Crystal record: Cd4HgSTe4 (Imm2)

Cd4HgSTe4 was derived from Hg5STe4 (Imm2; itself made from HgTe by substitution) by replacing 80% of the Hg by Cd in an ordered pattern.

How was it computed?
The geometry is from PBEsol (VASP, 450 eV cutoff) under symmetry constraints. Values from the machine-learned potential PET-MAD-S 1.6 follow a separate relaxation.

Computing times, on virtual CPUs of a shared server
Method | k-points | One run
PBEsol (VASP) | 5×5×5 | 4.2 min on 1 CPU
PET-MAD-S 1.6 | n/a | under 1 s on 1 CPU
One run is the wall time to compute the 10-atom cell from scratch, at fixed geometry with those k-points, plus any analysis of its bands, orbitals and charges, which differs between methods.

Spin-orbit coupling is left out of the properties listed below, though the crystal holds Hg and Te. The formation energy's elemental references include the S8 molecule.

Where are the atoms?
The crystal is orthorhombic, Imm2 (No. 44), with a = 4.516 Å, b = 22.590 Å, c = 6.322 Å. Its sites are S 2a (0, 0, 0.251); Te 4d (0, 0.4035, 0.248), 4d (0, 0.1952, 0.249); Cd 4d (0, 0.2987, 0.009), 4d (0, 0.0894, 0.010); Hg 2b (1/2, 0, 0.467). Hg has 2 S at 2.64 and 2 Te at 2.81 Å.

What is known of its stability?
At 0 K, PET-MAD-S 1.6 finds no imaginary vibration in a supercell of 40 atoms. Its PBEsol energy of mixing from Hg5STe4 and Cd5STe4 in the Imm2 structure is +12 meV/atom.

What does the calculation predict?
Method | Band gap (eV) | Formation energy (eV/atom) | Volume per atom (Å³) | Bulk modulus (GPa)
PBEsol | 0.15 | −0.343 | 32.25 | n/a
PET-MAD-S 1.6 | n/a | −0.517 | 33.15 | 40

The PBEsol gap is so narrow that the bands may be crossed or inverted.